MnCu5 (Cmmm)

This crystal was derived from MnPt5 (Cmmm) by replacing Pt by Ni, then replacing Ni by Cu.

Structure relaxed by PBEsol in the program VASP. Relaxed separately: the machine-learned potential PET-OMat-S.

Computing times, on virtual CPUs of a shared Intel Xeon server
Method | k-points | One run
PBEsol (VASP) | 12×12×11 | not given
PET-OMat-S | n/a | under 1 s on 1 CPU
PBEsol+DMFT (w2dynamics) | 10×10×10 | 4.1 min on 16 CPUs
One run is the wall time to compute the 6-atom cell from scratch, at fixed geometry with those k-points, plus any analysis of its bands, orbitals and charges, which differs between methods. DMFT's k-points and times are for primitive cells, which can have fewer atoms, and one run covers its bands and all the iterations of its loop.

The formation energy's elemental references include antiferromagnetic fcc Mn. The density of states is a broadened average over interpolated bands, and can be 20% or more from the value at the Fermi level itself. Bulk MnCu5 was computed with parallel spins. At its relaxed geometry under PBEsol, one antiparallel start ends about 50 meV per magnetic atom higher, and no other order was tried.

The crystal is orthorhombic (Cmmm). Its primitive cell in POSCAR format:
MnCu5
1.0
1.8115 -5.3965 0
1.8115 5.3965 0
0 0 3.5977
Mn Cu
1 5
Direct
0 0 0
0.5 0.5 0.5
0.6674 0.3326 0
0.3326 0.6674 0
0.8321 0.1679 0.5
0.1679 0.8321 0.5

At 0 K, PET-OMat-S finds no imaginary vibration in a supercell of 48 atoms. In PBEsol it is unstable against its elements.

Property | PBEsol | PET-OMat-S
Formation energy (eV/atom) | 0.086 | 0.050
Spin moment per atom (μB) | 0.63 | n/a
Volume per atom (Å³) | 11.72 | 12.20
Bulk modulus (GPa) | n/a | 130
Density of states at E_F (states/eV per atom) | 0.44 | n/a

It has no band gap in PBEsol, and the states at the Fermi level are mainly Cu d and Mn d. Dynamical mean-field theory (PBEsol+DMFT in w2dynamics; U = 6 eV and J = 0.76 eV on Mn d) describes the paramagnet at 600 K. Such results depend on U and J. The paramagnet is a metal whose carriers scatter strongly off the large moments of Mn, so no mass enhancement is given. It has unscreened d moments of up to 3.5 μB.